Relaxed structures: BaCa2Mg

In BaCa2Mg, every Mg atom was replaced by Al, Zn or Ag. Each began in the structure of BaCa2Mg, and the atoms and the lattice relaxed within its symmetry.

BaCa2Mg (P4/mmm), relaxed in r2SCAN (our DFT code):
{"group": "P4/mmm", "cell": {"a": 4.032, "c": 10.483}, "sites": [["Ba", "1a", 0, 0, 0], ["Ca", "2h", 0.5, 0.5, 0.3137], ["Mg", "1b", 0, 0, 0.5]]}

BaCa2Mg (P4/mmm), relaxed in PBEsol (our DFT code):
{"group": "P4/mmm", "cell": {"a": 3.963, "c": 10.154}, "sites": [["Ba", "1a", 0, 0, 0], ["Ca", "2h", 0.5, 0.5, 0.3088], ["Mg", "1b", 0, 0, 0.5]]}

BaCa2Mg (P4/mmm), relaxed in vdW-DF-cx (VASP):
{"group": "P4/mmm", "cell": {"a": 3.965, "c": 10.216}, "sites": [["Ba", "1a", 0, 0, 0], ["Ca", "2h", 0.5, 0.5, 0.308], ["Mg", "1b", 0, 0, 0.5]]}

BaCa2Mg (P4/mmm), relaxed in r2SCAN-L (VASP):
{"group": "P4/mmm", "cell": {"a": 3.999, "c": 10.304}, "sites": [["Ba", "1a", 0, 0, 0], ["Ca", "2h", 0.5, 0.5, 0.3134], ["Mg", "1b", 0, 0, 0.5]]}

BaCa2Mg (P4/mmm), relaxed in r2SCAN+SOC (our DFT code):
{"group": "P4/mmm", "cell": {"a": 4.036, "c": 10.46}, "sites": [["Ba", "1a", 0, 0, 0], ["Ca", "2h", 0.5, 0.5, 0.3137], ["Mg", "1b", 0, 0, 0.5]]}

BaCa2Mg (P4/mmm), relaxed in HSE06 (our DFT code):
{"group": "P4/mmm", "cell": {"a": 3.995, "c": 10.803}, "sites": [["Ba", "1a", 0, 0, 0], ["Ca", "2h", 0.5, 0.5, 0.308], ["Mg", "1b", 0, 0, 0.5]]}

BaCa2Mg (P4/mmm), relaxed in HISS+SOC (our DFT code):
{"group": "P4/mmm", "cell": {"a": 4.004, "c": 10.894}, "sites": [["Ba", "1a", 0, 0, 0], ["Ca", "2h", 0.5, 0.5, 0.307], ["Mg", "1b", 0, 0, 0.5]]}

BaCa2Mg (P4/mmm), relaxed in LDA (SIESTA):
{"group": "P4/mmm", "cell": {"a": 3.797, "c": 10.029}, "sites": [["Ba", "1a", 0, 0, 0], ["Ca", "2h", 0.5, 0.5, 0.3039], ["Mg", "1b", 0, 0, 0.5]]}

BaCa2Al (P4/mmm), relaxed in PBEsol (our DFT code):
{"group": "P4/mmm", "cell": {"a": 3.761, "c": 10.175}, "sites": [["Al", "1b", 0, 0, 0.5], ["Ba", "1a", 0, 0, 0], ["Ca", "2h", 0.5, 0.5, 0.3229]]}

BaCa2Al (P4/mmm), relaxed in vdW-DF-cx (VASP):
{"group": "P4/mmm", "cell": {"a": 3.766, "c": 10.204}, "sites": [["Al", "1b", 0, 0, 0.5], ["Ba", "1a", 0, 0, 0], ["Ca", "2h", 0.5, 0.5, 0.3218]]}

BaCa2Al (P4/mmm), relaxed in r2SCAN+SOC (our DFT code):
{"group": "P4/mmm", "cell": {"a": 3.831, "c": 10.466}, "sites": [["Al", "1b", 0, 0, 0.5], ["Ba", "1a", 0, 0, 0], ["Ca", "2h", 0.5, 0.5, 0.3274]]}

BaCa2Al (P4/mmm), relaxed in HSE06 (our DFT code):
{"group": "P4/mmm", "cell": {"a": 3.812, "c": 10.659}, "sites": [["Al", "1b", 0, 0, 0.5], ["Ba", "1a", 0, 0, 0], ["Ca", "2h", 0.5, 0.5, 0.3229]]}

BaCa2Al (P4/mmm), relaxed in HISS+SOC (our DFT code):
{"group": "P4/mmm", "cell": {"a": 3.817, "c": 10.727}, "sites": [["Al", "1b", 0, 0, 0.5], ["Ba", "1a", 0, 0, 0], ["Ca", "2h", 0.5, 0.5, 0.323]]}

BaCa2Al (P4/mmm), relaxed in LDA (SIESTA):
{"group": "P4/mmm", "cell": {"a": 3.678, "c": 9.89}, "sites": [["Al", "1b", 0, 0, 0.5], ["Ba", "1a", 0, 0, 0], ["Ca", "2h", 0.5, 0.5, 0.3186]]}

BaCa2Zn (P4/mmm), relaxed in PBEsol (our DFT code):
{"group": "P4/mmm", "cell": {"a": 3.748, "c": 10.029}, "sites": [["Ba", "1a", 0, 0, 0], ["Ca", "2h", 0.5, 0.5, 0.3273], ["Zn", "1b", 0, 0, 0.5]]}

BaCa2Zn (P4/mmm), relaxed in vdW-DF-cx (VASP):
{"group": "P4/mmm", "cell": {"a": 3.752, "c": 10.05}, "sites": [["Ba", "1a", 0, 0, 0], ["Ca", "2h", 0.5, 0.5, 0.3264], ["Zn", "1b", 0, 0, 0.5]]}

BaCa2Zn (P4/mmm), relaxed in r2SCAN+SOC (our DFT code):
{"group": "P4/mmm", "cell": {"a": 3.808, "c": 10.353}, "sites": [["Ba", "1a", 0, 0, 0], ["Ca", "2h", 0.5, 0.5, 0.3311], ["Zn", "1b", 0, 0, 0.5]]}

BaCa2Zn (P4/mmm), relaxed in HSE06 (our DFT code):
{"group": "P4/mmm", "cell": {"a": 3.863, "c": 10.441}, "sites": [["Ba", "1a", 0, 0, 0], ["Ca", "2h", 0.5, 0.5, 0.327], ["Zn", "1b", 0, 0, 0.5]]}

BaCa2Zn (P4/mmm), relaxed in HISS+SOC (our DFT code):
{"group": "P4/mmm", "cell": {"a": 3.88, "c": 10.476}, "sites": [["Ba", "1a", 0, 0, 0], ["Ca", "2h", 0.5, 0.5, 0.3273], ["Zn", "1b", 0, 0, 0.5]]}

BaCa2Zn (P4/mmm), relaxed in LDA (SIESTA):
{"group": "P4/mmm", "cell": {"a": 3.633, "c": 9.472}, "sites": [["Ba", "1a", 0, 0, 0], ["Ca", "2h", 0.5, 0.5, 0.3269], ["Zn", "1b", 0, 0, 0.5]]}

BaCa2Ag (P4/mmm), relaxed in PBEsol (our DFT code):
{"group": "P4/mmm", "cell": {"a": 3.776, "c": 9.936}, "sites": [["Ag", "1b", 0, 0, 0.5], ["Ba", "1a", 0, 0, 0], ["Ca", "2h", 0.5, 0.5, 0.3259]]}

BaCa2Ag (P4/mmm), relaxed in vdW-DF-cx (VASP):
{"group": "P4/mmm", "cell": {"a": 3.774, "c": 9.952}, "sites": [["Ag", "1b", 0, 0, 0.5], ["Ba", "1a", 0, 0, 0], ["Ca", "2h", 0.5, 0.5, 0.325]]}

BaCa2Ag (P4/mmm), relaxed in r2SCAN-L (VASP):
{"group": "P4/mmm", "cell": {"a": 3.832, "c": 10.209}, "sites": [["Ag", "1b", 0, 0, 0.5], ["Ba", "1a", 0, 0, 0], ["Ca", "2h", 0.5, 0.5, 0.3264]]}

BaCa2Ag (P4/mmm), relaxed in r2SCAN+SOC (our DFT code):
{"group": "P4/mmm", "cell": {"a": 3.825, "c": 10.337}, "sites": [["Ag", "1b", 0, 0, 0.5], ["Ba", "1a", 0, 0, 0], ["Ca", "2h", 0.5, 0.5, 0.3299]]}

BaCa2Ag (P4/mmm), relaxed in HSE06 (our DFT code):
{"group": "P4/mmm", "cell": {"a": 3.909, "c": 10.388}, "sites": [["Ag", "1b", 0, 0, 0.5], ["Ba", "1a", 0, 0, 0], ["Ca", "2h", 0.5, 0.5, 0.3271]]}

BaCa2Ag (P4/mmm), relaxed in HISS+SOC (our DFT code):
{"group": "P4/mmm", "cell": {"a": 3.928, "c": 10.441}, "sites": [["Ag", "1b", 0, 0, 0.5], ["Ba", "1a", 0, 0, 0], ["Ca", "2h", 0.5, 0.5, 0.3271]]}

BaCa2Ag (P4/mmm), relaxed in LDA (SIESTA):
{"group": "P4/mmm", "cell": {"a": 3.655, "c": 9.579}, "sites": [["Ag", "1b", 0, 0, 0.5], ["Ba", "1a", 0, 0, 0], ["Ca", "2h", 0.5, 0.5, 0.324]]}

BaCa2Al (P4/mmm), held on the lattice of BaCa2Mg, relaxed in r2SCAN (our DFT code):
{"group": "P4/mmm", "cell": {"a": 4.034, "c": 10.473}, "sites": [["Al", "1b", 0, 0, 0.5], ["Ba", "1a", 0, 0, 0], ["Ca", "2h", 0.5, 0.5, 0.3303]]}

BaCa2Al (P4/mmm), held on the lattice of BaCa2Mg, relaxed in PBEsol (our DFT code):
{"group": "P4/mmm", "cell": {"a": 3.963, "c": 10.155}, "sites": [["Al", "1b", 0, 0, 0.5], ["Ba", "1a", 0, 0, 0], ["Ca", "2h", 0.5, 0.5, 0.3263]]}

BaCa2Al (P4/mmm), held on the lattice of BaCa2Mg, relaxed in vdW-DF-cx (VASP):
{"group": "P4/mmm", "cell": {"a": 3.966, "c": 10.213}, "sites": [["Al", "1b", 0, 0, 0.5], ["Ba", "1a", 0, 0, 0], ["Ca", "2h", 0.5, 0.5, 0.3259]]}

BaCa2Al (P4/mmm), held on the lattice of BaCa2Mg, relaxed in r2SCAN+SOC (our DFT code):
{"group": "P4/mmm", "cell": {"a": 4.035, "c": 10.464}, "sites": [["Al", "1b", 0, 0, 0.5], ["Ba", "1a", 0, 0, 0], ["Ca", "2h", 0.5, 0.5, 0.3302]]}

BaCa2Al (P4/mmm), held on the lattice of BaCa2Mg, relaxed in HSE06 (our DFT code):
{"group": "P4/mmm", "cell": {"a": 3.995, "c": 10.804}, "sites": [["Al", "1b", 0, 0, 0.5], ["Ba", "1a", 0, 0, 0], ["Ca", "2h", 0.5, 0.5, 0.3303]]}

BaCa2Al (P4/mmm), held on the lattice of BaCa2Mg, relaxed in HISS+SOC (our DFT code):
{"group": "P4/mmm", "cell": {"a": 4.004, "c": 10.894}, "sites": [["Al", "1b", 0, 0, 0.5], ["Ba", "1a", 0, 0, 0], ["Ca", "2h", 0.5, 0.5, 0.3295]]}

BaCa2Al (P4/mmm), held on the lattice of BaCa2Mg, relaxed in LDA (SIESTA):
{"group": "P4/mmm", "cell": {"a": 3.798, "c": 10.028}, "sites": [["Al", "1b", 0, 0, 0.5], ["Ba", "1a", 0, 0, 0], ["Ca", "2h", 0.5, 0.5, 0.322]]}
